Crystal record: ScInLa2Se6 (Pm)

ScInLa2Se6 was built from ScBiSe3 (P21/m) by replacing Bi by La, then replacing 50% of the Sc by In in an ordered pattern.

Method
We optimised the atoms and lattice with plane-wave HSE06 in our DFT code, keeping the symmetry. For comparison we relaxed it with r2SCAN (our DFT code) and the machine-learned potential MACE-MPA-0.

Computing times, on virtual CPUs of a shared Intel Xeon server
Method | k-points | One run
HSE06 (our DFT code) | 4×6×3 | 2.8 min on 4 CPUs
r2SCAN (our DFT code) | 4×6×3 | 3.1 min on 1 CPU
SCAN (VASP) | 4×6×3 | not given
OFR2 (VASP) | 4×6×3 | not given
revM11 (VASP) | 3×4×2 | not given
MACE-MPA-0 | n/a | under 1 s on 1 CPU
One run is the wall time to compute the 10-atom cell from scratch, at fixed geometry with those k-points, plus any analysis of its bands, orbitals and charges, which differs between methods.

Structure
data_ScInLa2Se6
_symmetry_space_group_name_H-M 'Pm'
_symmetry_Int_Tables_number 6
_cell_length_a 6.19
_cell_length_b 4.309
_cell_length_c 10.547
_cell_angle_alpha 90
_cell_angle_beta 90.69
_cell_angle_gamma 90
loop_
_atom_site_label
_atom_site_fract_x
_atom_site_fract_y
_atom_site_fract_z
In1 0.2712 0.5 0.5251
Sc1 0.7514 0 0.4792
Se1 0.5748 0.5 0.3564
Se2 0.4357 0 0.6486
Se3 0.7441 0.5 0.051
Se4 0.2396 0 0.9527
Se5 0.9007 0.5 0.6395
Se6 0.0882 0 0.3384
La1 0.2387 0.5 0.1378
La2 0.7556 0 0.8711

Properties
Band gap (eV): HSE06 gives 1.62, r2SCAN gives 1.17
Formation energy (eV/atom): HSE06 gives −1.698, r2SCAN gives −1.743, MACE-MPA-0 gives −1.502
Volume per atom (Å³): HSE06 gives 28.13, r2SCAN gives 28.19, MACE-MPA-0 gives 28.54
Bulk modulus (GPa): MACE-MPA-0 gives 37

In HSE06 the gap is direct. revM11 typically makes a semiconductor's gap 4.3 eV too wide. The hybrid revM11 in the program VASP disagrees on the band gap, giving 5.97 eV. PBEsol in the program VASP disagrees on the band gap, giving 0.64 eV.

Stability
At 0 K, MACE-MPA-0 finds no imaginary vibration in a supercell of 80 atoms.